Relaxed structures: BaGe2

The crystal structure of BaGe2 was changed from I41/amd to MoSi2 type, AlB2 type or C2/c. The composition was held, and the atoms and the lattice relaxed within each structure's symmetry.

BaGe2 (I41/amd), relaxed in PBEsol (GPAW):
{"group": "I4_1/amd", "origin": 2, "cell": {"a": 4.732, "c": 14.642}, "sites": [["Ba", "4a", 0, 0.25, 0.875], ["Ge", "8e", 0, 0.25, 0.2909]]}

BaGe2 (I41/amd), relaxed in PBEsol+SOC (VASP):
{"group": "I4_1/amd", "origin": 2, "cell": {"a": 4.728, "c": 14.644}, "sites": [["Ba", "4a", 0, 0.25, 0.875], ["Ge", "8e", 0, 0.25, 0.2909]]}

BaGe2 (I41/amd), relaxed in rMS-RPBEl (VASP):
{"group": "I4_1/amd", "origin": 2, "cell": {"a": 4.816, "c": 14.939}, "sites": [["Ba", "4a", 0, 0.25, 0.875], ["Ge", "8e", 0, 0.25, 0.2924]]}

BaGe2 (I41/amd), relaxed in HSEsol (VASP):
{"group": "I4_1/amd", "origin": 2, "cell": {"a": 4.718, "c": 14.57}, "sites": [["Ba", "4a", 0, 0.25, 0.875], ["Ge", "8e", 0, 0.25, 0.2919]]}

BaGe2 (I4/mmm), relaxed in PBEsol (GPAW):
{"group": "I4/mmm", "cell": {"a": 3.607, "c": 11.589}, "sites": [["Ba", "2a", 0, 0, 0], ["Ge", "4e", 0, 0, 0.2937]]}

BaGe2 (I4/mmm), relaxed in r2SCAN (VASP):
{"group": "I4/mmm", "cell": {"a": 3.647, "c": 11.688}, "sites": [["Ba", "2a", 0, 0, 0], ["Ge", "4e", 0, 0, 0.2923]]}

BaGe2 (P6/mmm), relaxed in PBEsol (GPAW):
{"group": "P6/mmm", "cell": {"a": 4.463, "c": 4.768}, "sites": [["Ba", "1a", 0, 0, 0], ["Ge", "2d", "1/3", "2/3", 0.5]]}

BaGe2 (P6/mmm), relaxed in PBEsol+SOC (VASP):
{"group": "P6/mmm", "cell": {"a": 4.468, "c": 4.749}, "sites": [["Ba", "1a", 0, 0, 0], ["Ge", "2d", "1/3", "2/3", 0.5]]}

BaGe2 (P6/mmm), relaxed in rMS-RPBEl (VASP):
{"group": "P6/mmm", "cell": {"a": 4.514, "c": 4.902}, "sites": [["Ba", "1a", 0, 0, 0], ["Ge", "2d", "1/3", "2/3", 0.5]]}

BaGe2 (P6/mmm), relaxed in HSEsol (VASP):
{"group": "P6/mmm", "cell": {"a": 4.399, "c": 4.881}, "sites": [["Ba", "1a", 0, 0, 0], ["Ge", "2d", "1/3", "2/3", 0.5]]}
